Relaxed structures: NaTmS2

The amount of Zr in NaTmS2 was varied, by putting it in place of one Tm atom in cells of 28 and 16 atoms. In each cell the atoms and the lattice relaxed.

NaTmS2 (R-3m), spin-polarized, relaxed in LDA+U (VASP):
{"group": "R-3m", "cell": {"a": 3.856, "c": 19.464}, "sites": [["Na", "3a", 0, 0, 0], ["S", "6c", 0, 0, 0.2436], ["Tm", "3b", 0, 0, 0.5]]}

NaTmS2 (R-3m), spin-polarized, relaxed in SCAN+rVV10 (VASP):
{"group": "R-3m", "cell": {"a": 3.918, "c": 19.424}, "sites": [["Na", "3a", 0, 0, 0], ["S", "6c", 0, 0, 0.2424], ["Tm", "3b", 0, 0, 0.5]]}

NaTmS2 (R-3m), spin-polarized, relaxed in HSE06 (our DFT code):
{"group": "R-3m", "cell": {"a": 3.938, "c": 19.847}, "sites": [["Na", "3a", 0, 0, 0], ["S", "6c", 0, 0, 0.2414], ["Tm", "3b", 0, 0, 0.5]]}

NaTmS2 (R-3m), spin-polarized, relaxed in HISS (our DFT code):
{"group": "R-3m", "cell": {"a": 3.932, "c": 19.812}, "sites": [["Na", "3a", 0, 0, 0], ["S", "6c", 0, 0, 0.2413], ["Tm", "3b", 0, 0, 0.5]]}

Zr substituting for Tm in NaTmS2 (R-3m), 25% Zr, spin-polarized, relaxed in PBEsol (our DFT code):
{"group": "R-3m", "cell": {"a": 7.741, "c": 19.692}, "sites": [["Na", "3a", 0, 0, 0], ["Na", "9e", 0, 0.5, 0], ["S", "6c", 0, 0, 0.2427], ["S", "18h", 0.0151, 0.5075, 0.2408], ["Tm", "9d", 0, 0.5, 0.5], ["Zr", "3b", 0, 0, 0.5]]}

Zr substituting for Tm in NaTmS2 (R-3m), 25% Zr, spin-polarized, relaxed in r2SCAN (VASP):
{"group": "R-3m", "cell": {"a": 7.822, "c": 19.743}, "sites": [["Na", "3a", 0, 0, 0], ["Na", "9e", 0, 0.5, 0], ["S", "6c", 0, 0, 0.2432], ["S", "18h", 0.0157, 0.5079, 0.2414], ["Tm", "9d", 0, 0.5, 0.5], ["Zr", "3b", 0, 0, 0.5]]}

Zr substituting for Tm in NaTmS2 (R-3m), 25% Zr, spin-polarized, relaxed in SCAN+rVV10 (VASP):
{"group": "R-3m", "cell": {"a": 7.768, "c": 19.601}, "sites": [["Na", "3b", 0, 0, 0.5], ["Na", "9d", 0, 0.5, 0.5], ["S", "6c", 0, 0, 0.2562], ["S", "18h", 0.0146, 0.5073, 0.7418], ["Tm", "9e", 0, 0.5, 0], ["Zr", "3a", 0, 0, 0]]}

Zr substituting for Tm in NaTmS2 (R-3m), 25% Zr, spin-polarized, relaxed in HSE06 (our DFT code):
{"group": "R-3m", "cell": {"a": 7.759, "c": 19.935}, "sites": [["Na", "3b", 0, 0, 0.5], ["Na", "9d", 0, 0.5, 0.5], ["S", "6c", 0, 0, 0.2579], ["S", "18h", 0.0084, 0.5042, 0.7411], ["Tm", "9e", 0, 0.5, 0], ["Zr", "3a", 0, 0, 0]]}

Zr substituting for Tm in NaTmS2 (R-3m), 25% Zr, spin-polarized, relaxed in HISS (our DFT code):
{"group": "R-3m", "cell": {"a": 7.751, "c": 19.891}, "sites": [["Na", "3b", 0, 0, 0.5], ["Na", "9d", 0, 0.5, 0.5], ["S", "6c", 0, 0, 0.2581], ["S", "18h", 0.0076, 0.5038, 0.7409], ["Tm", "9e", 0, 0.5, 0], ["Zr", "3a", 0, 0, 0]]}
